Relaxed structures: TiNbVN3

Shear strain was applied to TiNbVN3 between [100] and [001]. The strain is the decrease of the right angle between them, in hundredths of a radian. Indices refer to the conventional cell of the ordered crystal (Imm2). Only the atoms relaxed in the strained cells.

TiNbVN3 (Imm2), unstable to distortion according to a learned potential, relaxed in r2SCAN (VASP):
{"group": "Imm2", "cell": {"a": 2.995, "b": 4.261, "c": 9.11}, "sites": [["N", "2a", 0, 0, 0.3275], ["N", "2a", 0, 0, 0.6784], ["N", "2a", 0, 0, 0.9975], ["Nb", "2b", 0, 0.5, 0.0075], ["Ti", "2b", 0, 0.5, 0.3314], ["V", "2b", 0, 0.5, 0.6577]]}

TiNbVN3 (Imm2), unstable to distortion according to a learned potential, relaxed in PBEsol (VASP):
{"group": "Imm2", "cell": {"a": 2.973, "b": 4.236, "c": 9.019}, "sites": [["N", "2a", 0, 0, 0.326], ["N", "2a", 0, 0, 0.6771], ["N", "2a", 0, 0, 0.9993], ["Nb", "2b", 0, 0.5, 0.0054], ["Ti", "2b", 0, 0.5, 0.3324], ["V", "2b", 0, 0.5, 0.6598]]}

TiNbVN3 (Imm2), +1.12% shear strain between [100] and [001], relaxed in r2SCAN (VASP):
{"group": "Cm", "cell": {"a": 9.558, "b": 4.261, "c": 2.995, "beta": 107.62}, "sites": [["N", "2a", 0.0025, 0, 0.0045], ["N", "2a", 0.1725, 0.5, 0.6713], ["N", "2a", 0.3216, 0, 0.3185], ["Nb", "2a", 0.4924, 0, 0.9894], ["Ti", "2a", 0.1686, 0, 0.6662], ["V", "2a", 0.3424, 0.5, 0.35]]}

TiNbVN3 (Imm2), +1.12% shear strain between [100] and [001], relaxed in PBEsol (VASP):
{"group": "Cm", "cell": {"a": 9.465, "b": 4.235, "c": 2.973, "beta": 107.67}, "sites": [["N", "2a", 0.0007, 0, 0.0022], ["N", "2a", 0.1739, 0.5, 0.673], ["N", "2a", 0.3229, 0, 0.3205], ["Nb", "2a", 0.4945, 0, 0.9919], ["Ti", "2a", 0.1676, 0, 0.6659], ["V", "2a", 0.3404, 0.5, 0.3465]]}

TiNbVN3 (Imm2), +2.25% shear strain between [100] and [001], relaxed in r2SCAN (VASP):
{"group": "Cm", "cell": {"a": 9.526, "b": 4.261, "c": 2.995, "beta": 107.03}, "sites": [["N", "2a", 0.0024, 0, 0.0065], ["N", "2a", 0.1723, 0.5, 0.6698], ["N", "2a", 0.3215, 0, 0.3155], ["Nb", "2a", 0.4924, 0, 0.9864], ["Ti", "2a", 0.1685, 0, 0.6639], ["V", "2a", 0.3428, 0.5, 0.3579]]}

TiNbVN3 (Imm2), +2.25% shear strain between [100] and [001], relaxed in PBEsol (VASP):
{"group": "Cm", "cell": {"a": 9.433, "b": 4.235, "c": 2.973, "beta": 107.08}, "sites": [["N", "2a", 0.0006, 0, 0.0036], ["N", "2a", 0.1738, 0.5, 0.6717], ["N", "2a", 0.3228, 0, 0.3182], ["Nb", "2a", 0.4945, 0, 0.9893], ["Ti", "2a", 0.1674, 0, 0.6643], ["V", "2a", 0.3409, 0.5, 0.3529]]}

TiNbVN3 (Imm2), +3.38% shear strain between [100] and [001], relaxed in r2SCAN (VASP):
{"group": "Cm", "cell": {"a": 9.494, "b": 4.261, "c": 2.996, "beta": 106.44}, "sites": [["N", "2a", 0.0023, 0, 0.0082], ["N", "2a", 0.1721, 0.5, 0.6675], ["N", "2a", 0.3214, 0, 0.3131], ["Nb", "2a", 0.4924, 0, 0.9837], ["Ti", "2a", 0.1684, 0, 0.6629], ["V", "2a", 0.3434, 0.5, 0.3647]]}

TiNbVN3 (Imm2), +3.38% shear strain between [100] and [001], relaxed in PBEsol (VASP):
{"group": "Cm", "cell": {"a": 9.402, "b": 4.235, "c": 2.973, "beta": 106.49}, "sites": [["N", "2a", 0.0005, 0, 0.0049], ["N", "2a", 0.1737, 0.5, 0.6699], ["N", "2a", 0.3226, 0, 0.316], ["Nb", "2a", 0.4944, 0, 0.9869], ["Ti", "2a", 0.1672, 0, 0.6632], ["V", "2a", 0.3416, 0.5, 0.3591]]}
